Relaxed structures: Cs2PbO3

In Cs2PbO3, every Cs atom was replaced by K or Rb. Each began in the structure of Cs2PbO3, and the atoms and the lattice relaxed within its symmetry.

Cs2PbO3 (Cmc21), relaxed in PBEsol (our DFT code):
{"group": "Cmc2_1", "cell": {"a": 11.311, "b": 7.708, "c": 6.084}, "sites": [["Cs", "8b", 0.1624, 0.1445, 0.4901], ["O", "4a", 0, 0.1467, 0.0502], ["O", "8b", 0.1255, 0.4881, 0.7538], ["Pb", "4a", 0, 0.4099, 0.0095]]}

Cs2PbO3 (Cmc21), relaxed in optPBE-vdW (VASP):
{"group": "Cmc2_1", "cell": {"a": 11.498, "b": 7.924, "c": 6.194}, "sites": [["Cs", "8b", 0.1628, 0.1471, 0.5013], ["O", "4a", 0, 0.1488, 0.025], ["O", "8b", 0.1259, 0.4952, 0.7559], ["Pb", "4a", 0, 0.4102, 0.0082]]}

K2PbO3 (Cmc21), relaxed in PBEsol (our DFT code):
{"group": "Cmc2_1", "cell": {"a": 10.626, "b": 6.933, "c": 5.998}, "sites": [["K", "8b", 0.1624, 0.1368, 0.4719], ["O", "4a", 0, 0.1237, 0.1189], ["O", "8b", 0.1338, 0.4628, 0.7394], ["Pb", "4a", 0, 0.4004, 0.006]]}

K2PbO3 (Cmc21), relaxed in optPBE-vdW (VASP):
{"group": "Cmc2_1", "cell": {"a": 10.791, "b": 7.001, "c": 6.109}, "sites": [["K", "8b", 0.1633, 0.139, 0.4726], ["O", "4a", 0, 0.1212, 0.1193], ["O", "8b", 0.1342, 0.4638, 0.7391], ["Pb", "4a", 0, 0.3986, 0.0048]]}

K2PbO3 (Cmc21), relaxed in r2SCAN+rVV10+SOC (our DFT code):
{"group": "Cmc2_1", "cell": {"a": 10.546, "b": 6.894, "c": 5.977}, "sites": [["K", "8b", 0.1633, 0.1404, 0.4738], ["O", "4a", 0, 0.1221, 0.1159], ["O", "8b", 0.1341, 0.4669, 0.7399], ["Pb", "4a", 0, 0.399, 0.0043]]}

Rb2PbO3 (Cmc21), relaxed in PBEsol (our DFT code):
{"group": "Cmc2_1", "cell": {"a": 10.931, "b": 7.316, "c": 6.051}, "sites": [["O", "4a", 0, 0.1358, 0.0909], ["O", "8b", 0.13, 0.4746, 0.7467], ["Pb", "4a", 0, 0.4059, 0.0086], ["Rb", "8b", 0.1621, 0.1419, 0.4773]]}

Rb2PbO3 (Cmc21), relaxed in optPBE-vdW (VASP):
{"group": "Cmc2_1", "cell": {"a": 11.091, "b": 7.453, "c": 6.158}, "sites": [["O", "4a", 0, 0.1357, 0.0866], ["O", "8b", 0.1306, 0.4764, 0.7465], ["Pb", "4a", 0, 0.4052, 0.0073], ["Rb", "8b", 0.1626, 0.144, 0.4803]]}

Rb2PbO3 (Cmc21), relaxed in r2SCAN+rVV10+SOC (our DFT code):
{"group": "Cmc2_1", "cell": {"a": 10.81, "b": 7.364, "c": 6.006}, "sites": [["O", "4a", 0, 0.137, 0.0786], ["O", "8b", 0.1308, 0.4797, 0.7472], ["Pb", "4a", 0, 0.4057, 0.0068], ["Rb", "8b", 0.1622, 0.1449, 0.4838]]}

Rb2PbO3 (Cmc21), held on the lattice of Cs2PbO3, relaxed in PBEsol (our DFT code):
{"group": "Cmc2_1", "cell": {"a": 11.311, "b": 7.708, "c": 6.084}, "sites": [["O", "4a", 0, 0.1495, 0.0897], ["O", "8b", 0.1262, 0.474, 0.7503], ["Pb", "4a", 0, 0.4098, 0.013], ["Rb", "8b", 0.1605, 0.1408, 0.4721]]}

Rb2PbO3 (Cmc21), held on the lattice of Cs2PbO3, relaxed in optPBE-vdW (VASP):
{"group": "Cmc2_1", "cell": {"a": 11.498, "b": 7.923, "c": 6.193}, "sites": [["O", "4a", 0, 0.1513, 0.0837], ["O", "8b", 0.1269, 0.4748, 0.7482], ["Pb", "4a", 0, 0.4096, 0.0107], ["Rb", "8b", 0.1613, 0.1427, 0.4784]]}

Rb2PbO3 (Cmc21), held on the lattice of Cs2PbO3, relaxed in r2SCAN+rVV10+SOC (our DFT code):
{"group": "Cmc2_1", "cell": {"a": 11.257, "b": 7.779, "c": 6.037}, "sites": [["O", "4a", 0, 0.151, 0.0763], ["O", "8b", 0.1265, 0.4783, 0.7495], ["Pb", "4a", 0, 0.4096, 0.0105], ["Rb", "8b", 0.161, 0.1424, 0.4809]]}
